Relaxed structures: VSiC2

In VSiC2, one Si atom in 9 was replaced by Al or Ga. All runs used one cell of 36 atoms, in which the atoms and the lattice relaxed.

Al substituting for Si in VSiC2 (P3m1), 1 in 9, spin-polarized, relaxed in PBE (VASP):
{"group": "R3m", "cell": {"a": 9.439, "c": 15.704}, "sites": [["Al", "3a", 0, 0, 0.1072], ["C", "3a", 0, 0, 0.2392], ["C", "3a", 0, 0, 0.5645], ["C", "3a", 0, 0, 0.9022], ["C", "9b", 0.0991, 0.5495, 0.7378], ["C", "9b", 0.1105, 0.5553, 0.0737], ["C", "9b", 0.1108, 0.2216, 0.7415], ["C", "18c", 0.0004, 0.3327, 0.5652], ["Si", "3a", 0, 0, 0.4423], ["Si", "3a", 0, 0, 0.7789], ["Si", "18c", 0.0006, 0.3326, 0.4427], ["V", "9b", 0.1077, 0.5538, 0.6125], ["V", "9b", 0.1099, 0.5549, 0.9452], ["V", "9b", 0.1105, 0.221, 0.612]]}

Ga substituting for Si in VSiC2 (P3m1), 1 in 9, spin-polarized, relaxed in PBE (VASP) (doubtful):
{"group": "R3m", "cell": {"a": 9.445, "c": 15.736}, "sites": [["C", "3a", 0, 0, 0.2415], ["C", "3a", 0, 0, 0.5648], ["C", "3a", 0, 0, 0.9012], ["C", "9b", 0.0962, 0.5481, 0.7371], ["C", "9b", 0.1105, 0.5553, 0.0742], ["C", "9b", 0.1109, 0.2219, 0.7414], ["C", "18c", 0.0008, 0.3341, 0.2318], ["Ga", "3a", 0, 0, 0.1059], ["Si", "3a", 0, 0, 0.4426], ["Si", "3a", 0, 0, 0.7785], ["Si", "18c", 0.0006, 0.3351, 0.1096], ["V", "9b", 0.1076, 0.5538, 0.6119], ["V", "9b", 0.1097, 0.5548, 0.9459], ["V", "9b", 0.1106, 0.2211, 0.6119]]}
